Relaxed structures: GeSc2Te4

In GeSc2Te4, one Ge atom in 5 was replaced by Al, Ga or Sb. All runs used one cell of 35 atoms, in which the atoms and the lattice relaxed.

Al substituting for Ge in GeSc2Te4 (I-4m2), 1 in 5, relaxed in PBEsol:
{"group": "I-4", "cell": {"a": 12.996, "c": 11.519}, "sites": [["Al", "2a", 0, 0, 0], ["Ge", "8g", 0.1019, 0.6997, 0.4992], ["Sc", "2b", 0, 0, 0.5], ["Sc", "2c", 0, 0.5, 0.25], ["Sc", "8g", 0.1, 0.2006, 0.7494], ["Sc", "8g", 0.1005, 0.6992, 0.9997], ["Te", "4e", 0, 0, 0.2507], ["Te", "4f", 0, 0.5, 0.502], ["Te", "8g", 0.0972, 0.1946, 0.0017], ["Te", "8g", 0.0986, 0.2005, 0.4975], ["Te", "8g", 0.1005, 0.7004, 0.7527], ["Te", "8g", 0.1005, 0.6998, 0.2469]]}

Ga substituting for Ge in GeSc2Te4 (I-4m2), 1 in 5, relaxed in PBEsol:
{"group": "I-4", "cell": {"a": 13.002, "c": 11.566}, "sites": [["Ga", "2a", 0, 0, 0], ["Ge", "8g", 0.103, 0.6997, 0.5007], ["Sc", "2b", 0, 0, 0.5], ["Sc", "2c", 0, 0.5, 0.25], ["Sc", "8g", 0.1002, 0.6998, 0], ["Sc", "8g", 0.1003, 0.1997, 0.7491], ["Te", "4e", 0, 0, 0.2551], ["Te", "4f", 0, 0.5, 0.5011], ["Te", "8g", 0.098, 0.7007, 0.2469], ["Te", "8g", 0.1, 0.2, 0.0003], ["Te", "8g", 0.1002, 0.2002, 0.498], ["Te", "8g", 0.1005, 0.701, 0.7529]]}
